Relaxed structures: YInO3

In YInO3, one O atom in 18 (site 1 of 2) was replaced by N or P. All runs used one cell of 30 atoms, in which the atoms and the lattice relaxed.

N substituting for O (site 1 of 2) in YInO3 (R32), 1 in 18, spin-polarized, relaxed in PBE:
{"group": "C2", "cell": {"a": 9.825, "b": 5.68, "c": 15.273, "beta": 90.56}, "sites": [["In", "4c", 0.0065, 0.9985, 0.3939], ["In", "4c", 0.1637, 0.5014, 0.7295], ["In", "4c", 0.1659, 0.5014, 0.9395], ["N", "2b", 0, 0.2767, 0.5], ["O", "2a", 0, 0.6983, 0], ["O", "4c", 0.0188, 0.6551, 0.3308], ["O", "4c", 0.02, 0.3562, 0.8341], ["O", "4c", 0.1487, 0.8457, 0.5004], ["O", "4c", 0.1511, 0.1532, 0.0001], ["O", "4c", 0.1646, 0.7916, 0.8351], ["O", "4c", 0.1709, 0.1974, 0.3292], ["O", "4c", 0.1785, 0.1531, 0.6676], ["O", "4c", 0.1909, 0.8552, 0.1652], ["Y", "4c", 0.0015, 0.0014, 0.1073], ["Y", "4c", 0.1696, 0.5003, 0.2233], ["Y", "4c", 0.1712, 0.5022, 0.4367]]}

P substituting for O (site 1 of 2) in YInO3 (R32), 1 in 18, spin-polarized, relaxed in PBE:
{"group": "C2", "cell": {"a": 9.892, "b": 5.701, "c": 15.941, "beta": 93.88}, "sites": [["In", "4c", 0.0506, 0.0033, 0.3717], ["In", "4c", 0.1363, 0.4994, 0.7409], ["In", "4c", 0.1605, 0.5001, 0.9421], ["O", "2a", 0, 0.6966, 0], ["O", "4c", 0.0043, 0.3542, 0.8414], ["O", "4c", 0.0486, 0.6537, 0.3166], ["O", "4c", 0.1462, 0.1448, 0.6863], ["O", "4c", 0.1495, 0.7891, 0.8428], ["O", "4c", 0.1512, 0.1514, 0.9998], ["O", "4c", 0.1854, 0.8469, 0.4698], ["O", "4c", 0.2056, 0.8565, 0.1588], ["O", "4c", 0.2066, 0.2027, 0.3167], ["P", "2b", 0, 0.2797, 0.5], ["Y", "4c", 0.0114, 0.9996, 0.1028], ["Y", "4c", 0.1907, 0.4993, 0.2128], ["Y", "4c", 0.222, 0.511, 0.4199]]}
